Relaxed structures: MgZrNi2

In MgZrNi2, a fraction x of the Zr atoms was replaced by Hf. Every composition used one cell of 16 atoms with 4 of these sites, and the atoms and the lattice relaxed.

MgZrNi2 (P4/mmm), relaxed in r2SCAN (VASP):
{"group": "P4/mmm", "cell": {"a": 4.446, "c": 3.044}, "sites": [["Mg", "1a", 0, 0, 0], ["Ni", "2e", 0, 0.5, 0.5], ["Zr", "1c", 0.5, 0.5, 0]]}

MgZrNi2 (P4/mmm), relaxed in PBEsol (VASP):
{"group": "P4/mmm", "cell": {"a": 4.445, "c": 2.998}, "sites": [["Mg", "1a", 0, 0, 0], ["Ni", "2e", 0, 0.5, 0.5], ["Zr", "1c", 0.5, 0.5, 0]]}

Mg4HfZr3Ni8 (I4/mmm), relaxed in PBEsol (VASP):
{"group": "I4/mmm", "cell": {"a": 8.871, "c": 5.996}, "sites": [["Hf", "2a", 0, 0, 0], ["Mg", "8h", 0.2499, 0.2499, 0.5], ["Ni", "16n", 0, 0.2483, 0.2478], ["Zr", "2b", 0, 0, 0.5], ["Zr", "4c", 0, 0.5, 0]]}

Mg2HfZrNi4 (Cmmm), relaxed in r2SCAN (VASP):
{"group": "Cmmm", "cell": {"a": 6.093, "b": 8.838, "c": 4.419}, "sites": [["Hf", "2d", 0, 0, 0.5], ["Mg", "4i", 0, 0.2498, 0], ["Ni", "4f", 0.25, 0.25, 0.5], ["Ni", "4g", 0.2458, 0, 0], ["Zr", "2c", 0, 0.5, 0.5]]}

Mg2HfZrNi4 (Cmmm), relaxed in PBEsol (VASP):
{"group": "Cmmm", "cell": {"a": 6.007, "b": 8.843, "c": 4.421}, "sites": [["Hf", "2d", 0, 0, 0.5], ["Mg", "4i", 0, 0.2502, 0], ["Ni", "4f", 0.25, 0.25, 0.5], ["Ni", "4g", 0.246, 0, 0], ["Zr", "2c", 0, 0.5, 0.5]]}

Mg4Hf3ZrNi8 (I4/mmm), relaxed in PBEsol (VASP):
{"group": "I4/mmm", "cell": {"a": 8.821, "c": 6.006}, "sites": [["Hf", "2b", 0, 0, 0.5], ["Hf", "4c", 0, 0.5, 0], ["Mg", "8h", 0.2499, 0.2499, 0], ["Ni", "16n", 0, 0.2514, 0.2519], ["Zr", "2a", 0, 0, 0]]}

MgHfNi2 (P4/mmm), relaxed in r2SCAN (VASP):
{"group": "P4/mmm", "cell": {"a": 4.397, "c": 3.041}, "sites": [["Hf", "1c", 0.5, 0.5, 0], ["Mg", "1a", 0, 0, 0], ["Ni", "2e", 0, 0.5, 0.5]]}

MgHfNi2 (P4/mmm), relaxed in PBEsol (VASP):
{"group": "P4/mmm", "cell": {"a": 4.396, "c": 3.008}, "sites": [["Hf", "1c", 0.5, 0.5, 0], ["Mg", "1a", 0, 0, 0], ["Ni", "2e", 0, 0.5, 0.5]]}
